Relaxed structures: Hf3MnIr2

Films of Hf3MnIr2 with (110) faces were cut to different thicknesses. Each has the bulk's composition, and bare surfaces. The in-plane lattice was held at the bulk's, and all atoms relaxed.

The (110) surface of Hf3MnIr2 (P4/mmm), 4.6 Å film, spin-polarized, relaxed in r2SCAN:
12
Lattice="9.4936 0 0 0 4.6044 0 0 0 15.2876" pbc="T T F"
Hf 0 2.302 6.418
Hf 3.059 2.302 6.431
Hf 6.434 2.302 6.431
Ir 1.561 0 6.677
Ir 7.932 0 6.677
Mn 4.747 0 6.798
Mn 4.747 2.302 8.49
Ir 1.561 2.302 8.611
Ir 7.932 2.302 8.611
Hf 0 0 8.87
Hf 3.059 0 8.857
Hf 6.434 0 8.857

The (110) surface of Hf3MnIr2 (P4/mmm), 4.6 Å film, spin-polarized, relaxed in PBEsol:
12
Lattice="9.4198 0 0 0 4.5752 0 0 0 15.2876" pbc="T T F"
Hf 0 2.288 6.436
Hf 3.093 2.288 6.445
Hf 6.327 2.288 6.445
Ir 1.559 0 6.69
Ir 7.86 0 6.69
Mn 4.71 0 6.913
Mn 4.71 2.288 8.374
Ir 1.559 2.288 8.598
Ir 7.86 2.288 8.598
Hf 3.093 0 8.843
Hf 6.327 0 8.843
Hf 0 0 8.852

The (110) surface of Hf3MnIr2 (P4/mmm), 6.9 Å film, spin-polarized, relaxed in r2SCAN:
18
Lattice="9.4936 0 0 0 4.6044 0 0 0 17.5753" pbc="T T F"
Mn 4.747 0 6.343
Hf 0 2.302 6.378
Hf 3.121 2.302 6.473
Hf 6.372 2.302 6.473
Ir 1.63 0 6.654
Ir 7.864 0 6.654
Hf 0 0 8.788
Hf 3.208 0 8.788
Hf 6.286 0 8.788
Ir 1.547 2.302 8.788
Mn 4.747 2.302 8.788
Ir 7.946 2.302 8.788
Ir 1.63 0 10.921
Ir 7.864 0 10.921
Hf 3.121 2.302 11.102
Hf 6.372 2.302 11.102
Mn 4.747 0 11.232
Hf 0 2.302 11.197

The (110) surface of Hf3MnIr2 (P4/mmm), 6.9 Å film, spin-polarized, relaxed in PBEsol:
18
Lattice="9.4198 0 0 0 4.5752 0 0 0 17.5753" pbc="T T F"
Hf 0 2.288 6.402
Hf 3.156 2.288 6.496
Hf 6.264 2.288 6.496
Mn 4.71 0 6.609
Ir 1.591 0 6.652
Ir 7.829 0 6.652
Hf 0 0 8.788
Hf 3.178 0 8.788
Hf 6.242 0 8.788
Ir 1.54 2.288 8.788
Mn 4.71 2.288 8.788
Ir 7.879 2.288 8.788
Ir 1.591 0 10.923
Ir 7.829 0 10.923
Mn 4.71 0 10.966
Hf 3.156 2.288 11.08
Hf 6.264 2.288 11.08
Hf 0 2.288 11.173

The (110) surface of Hf3MnIr2 (P4/mmm), 9.2 Å film, spin-polarized, relaxed in r2SCAN:
24
Lattice="9.4936 0 0 0 4.6044 0 0 0 19.8629" pbc="T T F"
Hf 0 2.302 6.35
Mn 4.747 0 6.42
Hf 3.141 2.302 6.453
Hf 6.352 2.302 6.453
Ir 1.628 0 6.662
Ir 7.865 0 6.662
Ir 1.562 2.302 8.748
Mn 4.747 2.302 8.709
Ir 7.932 2.302 8.748
Hf 0 0 8.751
Hf 3.219 0 8.806
Hf 6.274 0 8.806
Ir 1.562 0 11.115
Ir 7.932 0 11.115
Hf 0 2.302 11.112
Hf 3.219 2.302 11.057
Hf 6.274 2.302 11.057
Mn 4.747 0 11.154
Ir 1.628 2.302 13.201
Ir 7.865 2.302 13.201
Hf 3.141 0 13.41
Hf 6.352 0 13.41
Mn 4.747 2.302 13.443
Hf 0 0 13.513

The (110) surface of Hf3MnIr2 (P4/mmm), 9.2 Å film, spin-polarized, relaxed in PBEsol:
24
Lattice="9.4198 0 0 0 4.5752 0 0 0 19.8629" pbc="T T F"
Hf 0 2.288 6.378
Hf 3.167 2.288 6.498
Hf 6.253 2.288 6.498
Ir 1.591 0 6.668
Mn 4.71 0 6.689
Ir 7.829 0 6.668
Ir 1.547 2.288 8.748
Mn 4.71 2.288 8.735
Ir 7.872 2.288 8.748
Hf 0 0 8.763
Hf 3.193 0 8.814
Hf 6.227 0 8.814
Hf 3.193 2.288 11.049
Hf 6.227 2.288 11.049
Ir 1.547 0 11.115
Mn 4.71 0 11.128
Ir 7.872 0 11.115
Hf 0 2.288 11.1
Ir 1.591 2.288 13.195
Mn 4.71 2.288 13.174
Ir 7.829 2.288 13.195
Hf 3.167 0 13.365
Hf 6.253 0 13.365
Hf 0 0 13.485
